Relaxed structures: CaRh3O4

In CaRh3O4, one O atom in 16 was replaced by B, N or F. All runs used one cell of 32 atoms, in which the atoms and the lattice relaxed.

CaRh3O4 (Pm-3n), relaxed in HSE06:
{"group": "Pm-3n", "cell": {"a": 5.661}, "sites": [["Ca", "2a", 0, 0, 0], ["O", "8e", 0.25, 0.25, 0.25], ["Rh", "6d", 0, 0.25, 0.5]]}

CaRh3O4 (Pm-3n), relaxed in HSEsol:
{"group": "Pm-3n", "cell": {"a": 5.609}, "sites": [["Ca", "2a", 0, 0, 0], ["O", "8e", 0.25, 0.25, 0.25], ["Rh", "6d", 0, 0.25, 0.5]]}

B substituting for O in CaRh3O4 (Pm-3n), 1 in 16, relaxed in r2SCAN:
{"group": "R32", "cell": {"a": 8.033, "c": 19.922}, "sites": [["B", "3b", 0, 0, 0.5], ["Ca", "6c", 0, 0, 0.1255], ["Ca", "6c", 0, 0, 0.3671], ["O", "3a", 0, 0, 0], ["O", "6c", 0, 0, 0.2478], ["O", "9d", 0, 0.5007, 0], ["O", "9e", 0, 0.5086, 0.5], ["O", "18f", 0.0016, 0.4981, 0.7492], ["Rh", "9d", 0, 0.2502, 0], ["Rh", "9e", 0, 0.2377, 0.5], ["Rh", "18f", 0.0019, 0.7476, 0.2493]]}

B substituting for O in CaRh3O4 (Pm-3n), 1 in 16, relaxed in PBEsol:
{"group": "R32", "cell": {"a": 7.981, "c": 19.782}, "sites": [["B", "3b", 0, 0, 0.5], ["Ca", "6c", 0, 0, 0.1255], ["Ca", "6c", 0, 0, 0.3679], ["O", "3a", 0, 0, 0], ["O", "6c", 0, 0, 0.2482], ["O", "9d", 0, 0.5003, 0], ["O", "9e", 0, 0.5099, 0.5], ["O", "18f", 0.0019, 0.4984, 0.7492], ["Rh", "9d", 0, 0.2502, 0], ["Rh", "9e", 0, 0.2393, 0.5], ["Rh", "18f", 0.0027, 0.7482, 0.2493]]}

B substituting for O in CaRh3O4 (Pm-3n), 1 in 16, relaxed in HSE06:
{"group": "R32", "cell": {"a": 7.992, "c": 19.877}, "sites": [["B", "3a", 0, 0, 0], ["Ca", "6c", 0, 0, 0.134], ["Ca", "6c", 0, 0, 0.3746], ["O", "3b", 0, 0, 0.5], ["O", "6c", 0, 0, 0.2525], ["O", "9d", 0, 0.5041, 0], ["O", "9e", 0, 0.5025, 0.5], ["O", "18f", 0.0008, 0.497, 0.2494], ["Rh", "9d", 0, 0.2373, 0], ["Rh", "9e", 0, 0.2508, 0.5], ["Rh", "18f", 0.0003, 0.7466, 0.2507]]}

B substituting for O in CaRh3O4 (Pm-3n), 1 in 16, relaxed in HSEsol:
{"group": "R32", "cell": {"a": 7.917, "c": 19.706}, "sites": [["B", "3a", 0, 0, 0], ["Ca", "6c", 0, 0, 0.1335], ["Ca", "6c", 0, 0, 0.3746], ["O", "3b", 0, 0, 0.5], ["O", "6c", 0, 0, 0.2524], ["O", "9d", 0, 0.5044, 0], ["O", "9e", 0, 0.5022, 0.5], ["O", "18f", 0.001, 0.4972, 0.2494], ["Rh", "9d", 0, 0.2384, 0], ["Rh", "9e", 0, 0.2507, 0.5], ["Rh", "18f", 0, 0.7466, 0.2506]]}

N substituting for O in CaRh3O4 (Pm-3n), 1 in 16, relaxed in r2SCAN:
{"group": "R32", "cell": {"a": 8.004, "c": 19.855}, "sites": [["Ca", "6c", 0, 0, 0.1301], ["Ca", "6c", 0, 0, 0.3744], ["N", "3a", 0, 0, 0], ["O", "3b", 0, 0, 0.5], ["O", "6c", 0, 0, 0.251], ["O", "9d", 0, 0.497, 0], ["O", "9e", 0, 0.5009, 0.5], ["O", "18f", 0.001, 0.4996, 0.7505], ["Rh", "9d", 0, 0.2351, 0], ["Rh", "9e", 0, 0.2498, 0.5], ["Rh", "18f", 0.0007, 0.7492, 0.2504]]}

N substituting for O in CaRh3O4 (Pm-3n), 1 in 16, relaxed in PBEsol:
{"group": "R32", "cell": {"a": 7.954, "c": 19.705}, "sites": [["Ca", "6c", 0, 0, 0.1296], ["Ca", "6c", 0, 0, 0.3744], ["N", "3a", 0, 0, 0], ["O", "3b", 0, 0, 0.5], ["O", "6c", 0, 0, 0.251], ["O", "9d", 0, 0.4974, 0], ["O", "9e", 0, 0.5008, 0.5], ["O", "18f", 0.0007, 0.4994, 0.7506], ["Rh", "9d", 0, 0.2356, 0], ["Rh", "9e", 0, 0.2498, 0.5], ["Rh", "18f", 0.0006, 0.7491, 0.2504]]}

N substituting for O in CaRh3O4 (Pm-3n), 1 in 16, relaxed in HSE06:
{"group": "R32", "cell": {"a": 7.965, "c": 19.819}, "sites": [["Ca", "6c", 0, 0, 0.1308], ["Ca", "6c", 0, 0, 0.3741], ["N", "3a", 0, 0, 0], ["O", "3b", 0, 0, 0.5], ["O", "6c", 0, 0, 0.2509], ["O", "9d", 0, 0.4969, 0], ["O", "9e", 0, 0.501, 0.5], ["O", "18f", 0.0015, 0.4991, 0.7504], ["Rh", "9d", 0, 0.2352, 0], ["Rh", "9e", 0, 0.2497, 0.5], ["Rh", "18f", 0.0002, 0.749, 0.2504]]}

N substituting for O in CaRh3O4 (Pm-3n), 1 in 16, relaxed in HSEsol:
{"group": "R32", "cell": {"a": 7.895, "c": 19.626}, "sites": [["Ca", "6c", 0, 0, 0.1304], ["Ca", "6c", 0, 0, 0.3742], ["N", "3a", 0, 0, 0], ["O", "3b", 0, 0, 0.5], ["O", "6c", 0, 0, 0.2509], ["O", "9d", 0, 0.4971, 0], ["O", "9e", 0, 0.501, 0.5], ["O", "18f", 0.0015, 0.4991, 0.7504], ["Rh", "9d", 0, 0.2359, 0], ["Rh", "9e", 0, 0.2497, 0.5], ["Rh", "18f", 0.0001, 0.749, 0.2504]]}

F substituting for O in CaRh3O4 (Pm-3n), 1 in 16, relaxed in r2SCAN:
{"group": "R32", "cell": {"a": 8.053, "c": 19.778}, "sites": [["Ca", "6c", 0, 0, 0.1285], ["Ca", "6c", 0, 0, 0.3758], ["F", "3a", 0, 0, 0], ["O", "3b", 0, 0, 0.5], ["O", "6c", 0, 0, 0.2502], ["O", "9d", 0, 0.5054, 0], ["O", "9e", 0, 0.4998, 0.5], ["O", "18f", 0.0006, 0.4988, 0.7501], ["Rh", "9d", 0, 0.2623, 0], ["Rh", "9e", 0, 0.25, 0.5], ["Rh", "18f", 0.0013, 0.75, 0.7503]]}

F substituting for O in CaRh3O4 (Pm-3n), 1 in 16, relaxed in PBEsol:
{"group": "R32", "cell": {"a": 8.001, "c": 19.633}, "sites": [["Ca", "6c", 0, 0, 0.1285], ["Ca", "6c", 0, 0, 0.3759], ["F", "3a", 0, 0, 0], ["O", "3b", 0, 0, 0.5], ["O", "6c", 0, 0, 0.2502], ["O", "9d", 0, 0.5064, 0], ["O", "9e", 0, 0.4999, 0.5], ["O", "18f", 0.0008, 0.499, 0.7501], ["Rh", "9d", 0, 0.2631, 0], ["Rh", "9e", 0, 0.2502, 0.5], ["Rh", "18f", 0.0013, 0.75, 0.7503]]}

F substituting for O in CaRh3O4 (Pm-3n), 1 in 16, relaxed in HSE06:
{"group": "R32", "cell": {"a": 8.016, "c": 19.763}, "sites": [["Ca", "6c", 0, 0, 0.1292], ["Ca", "6c", 0, 0, 0.3747], ["F", "3a", 0, 0, 0], ["O", "3b", 0, 0, 0.5], ["O", "6c", 0, 0, 0.2501], ["O", "9d", 0, 0.5049, 0], ["O", "9e", 0, 0.498, 0.5], ["O", "18f", 0, 0.4977, 0.2498], ["Rh", "9d", 0, 0.2612, 0], ["Rh", "9e", 0, 0.2482, 0.5], ["Rh", "18f", 0.0021, 0.7501, 0.7504]]}

F substituting for O in CaRh3O4 (Pm-3n), 1 in 16, relaxed in HSEsol:
{"group": "R32", "cell": {"a": 7.94, "c": 19.579}, "sites": [["Ca", "6c", 0, 0, 0.1252], ["Ca", "6c", 0, 0, 0.371], ["F", "3b", 0, 0, 0.5], ["O", "3a", 0, 0, 0], ["O", "6c", 0, 0, 0.2499], ["O", "9d", 0, 0.4981, 0], ["O", "9e", 0, 0.5048, 0.5], ["O", "18f", 0.0001, 0.4979, 0.2502], ["Rh", "9d", 0, 0.2484, 0], ["Rh", "9e", 0, 0.2606, 0.5], ["Rh", "18f", 0.002, 0.7502, 0.2504]]}
